Computed properties of Li2HfSSe2 (C2/m)

Li2HfSSe2 was built from Cu2HfSSe2 (C2/m) by replacing Cu by Li.

How was it computed?
The geometry is from r2SCAN (VASP, 520 eV cutoff) under symmetry constraints. Single-point runs followed with the hybrid HSE06 (VASP). Values from PBEsol (VASP) follow a separate relaxation.

Computing times, on virtual CPUs of a shared Intel Xeon server
Method | k-points | One run
r2SCAN (VASP) | 7×4×7 | 4.7 min on 12 CPUs
PBEsol (VASP) | 7×4×7 | 3.6 min on 2 CPUs
HSE06 (VASP) | 4×2×4 | 10 min on 16 CPUs
One run is the wall time to compute the 12-atom cell from scratch, at fixed geometry with those k-points, plus any analysis of its bands, orbitals and charges, which differs between methods.

An atom moved by 1.5 Å as the cell relaxed, so its bonds may not be those that it was built with. The cell's proportions changed by 30% as it relaxed. A machine-learned potential finds that this structure, once disturbed, distorts and gains at least 45 meV per atom. The formation energy's elemental references include the S8 molecule. Optical values are for the mean permittivity over polarisations, from direct transitions, broadened by 0.1 eV or more, and lack excitons, local fields and phonons. They have a k-mesh of their own (10×6×10), which can leave them a few per cent off. For HSE06 they come from the transitions of r2SCAN, all moved by the difference between the direct gaps, which can jump by a few tenths of an eV where that gap changes its k-point or its bands. The onset of absorption is not the band gap. In tests on known crystals, it was typically 23% too low in PBEsol and 8% too low in r2SCAN, but 9% too high with the hybrid HSE06.

Where are the atoms?
data_Li2HfSSe2
_symmetry_space_group_name_H-M 'C2/m'
_symmetry_Int_Tables_number 12
_cell_length_a 20.649
_cell_length_b 3.732
_cell_length_c 6.513
_cell_angle_alpha 90
_cell_angle_beta 93.97
_cell_angle_gamma 90
loop_
_atom_site_label
_atom_site_fract_x
_atom_site_fract_y
_atom_site_fract_z
S1 0.1256 0 0.2011
Li1 0.0138 0 0.2782
Li2 0.3342 0 0.529
Se1 0.2243 0 0.7622
Se2 0.4342 0 0.2965
Hf1 0.3406 0 0.0313

What is known of its stability?
At 0 K, the machine-learned potential MACE-MPA-0 finds it unstable against strain.

What does the calculation predict?
Method | Band gap (eV) | Formation energy (eV/atom) | Volume per atom (Å³) | Onset of strong absorption (10 per μm), in eV
r2SCAN | 1.16 | −1.524 | 20.86 | 2.42
HSE06 | 1.63 | n/a | n/a | 2.82
PBEsol | 0.52 | −1.317 | 20.26 | 1.93

In r2SCAN the gap is nearly direct; the valence edge is mainly Se p; the conduction edge is mainly Hf d. OFR2 in the program VASP has no result, as its relaxation didn't settle in 14 steps.